Relaxed structures: SnGeO4

One point defect at a time was put into SnGeO4: O vacancy (next to 2 Ge and 1 Sn); O vacancy (next to 1 Ge and 2 Sn); Sn vacancy. The perfect cell has 24 atoms. Its lattice was held, and the atoms relaxed.

A neutral O vacancy (next to 2 Ge and 1 Sn) in SnGeO4 (Pnc2), 24-atom cell, relaxed in PBE (VASP):
23
Lattice="-5.0612 4.6161 0 5.0612 4.6161 0 0 -4.6161 -5.6305" pbc="T T T"
O 1.683 -1.092 -5.124
O -1.762 1.105 -4.986
O 1.724 3.462 -4.996
O 3.392 1.16 -4.889
Sn 0.001 0.022 -4.715
Sn 0.009 4.583 -4.618
Ge -2.614 2.42 -3.966
Ge 2.527 2.321 -3.677
O -0.954 -1.224 -3.375
O -4.023 1.33 -3.421
O 0.94 1.259 -3.416
O -1.016 3.185 -3.432
O 1.666 3.396 -2.25
O -3.277 3.387 -2.194
O -1.709 5.803 -2.164
Sn -0.044 2.233 -1.834
Sn 0.018 6.957 -1.838
Ge 2.642 4.77 -1.109
Ge -2.533 4.593 -0.939
O 0.957 0.947 -0.603
O -0.966 3.62 -0.632
O 0.954 5.63 -0.64
O 4.112 3.577 -0.548

A neutral O vacancy (next to 1 Ge and 2 Sn) in SnGeO4 (Pnc2), 24-atom cell, relaxed in PBE (VASP):
23
Lattice="-5.0612 4.6161 0 5.0612 4.6161 0 0 -4.6161 -5.6305" pbc="T T T"
O -1.673 1.037 -5.063
O 3.32 1.154 -5.064
O 1.736 3.464 -5.054
O 1.746 -1.154 -4.999
Sn -0.016 4.617 -4.7
Sn 0.085 0.03 -4.571
Ge -2.496 2.272 -3.73
Ge 2.477 2.319 -3.724
O -0.942 -1.371 -3.503
O -4.088 1.293 -3.453
O -0.95 3.286 -3.484
O 0.929 1.379 -3.365
O -1.714 1.194 -2.234
O -3.327 3.417 -2.197
O 1.773 3.434 -2.214
O -1.694 5.748 -2.208
Sn 0.005 6.905 -1.874
Sn -0.124 2.571 -1.603
Ge 2.556 4.627 -0.985
Ge -2.591 4.668 -0.938
O 4.107 3.616 -0.658
O 0.898 5.498 -0.673
O 0.939 0.988 -0.639

A neutral Sn vacancy in SnGeO4 (Pnc2), 24-atom cell, spin-polarized, relaxed in PBE (VASP):
23
Lattice="-5.0612 4.6161 0 5.0612 4.6161 0 0 -4.6161 -5.6305" pbc="T T T"
O 1.732 -1.185 -4.989
O -1.769 1.097 -4.993
O 3.329 1.185 -4.989
O 1.769 3.519 -4.993
Sn 0.031 0.003 -4.676
Sn -0.031 4.613 -4.676
Ge -2.615 2.324 -3.655
Ge 2.615 2.292 -3.655
O 0.945 1.369 -3.49
O -0.945 3.247 -3.49
O -0.839 -1.385 -3.407
O -4.222 1.385 -3.407
O -1.74 1.175 -2.235
O 1.74 3.442 -2.235
O -3.203 3.553 -2.249
O -1.858 5.679 -2.249
Sn 0 2.308 -1.887
Ge 2.531 4.616 -0.97
Ge -2.531 4.616 -0.858
O 0.888 0.953 -0.654
O -0.888 3.663 -0.654
O 4.036 3.628 -0.649
O 1.025 5.604 -0.649
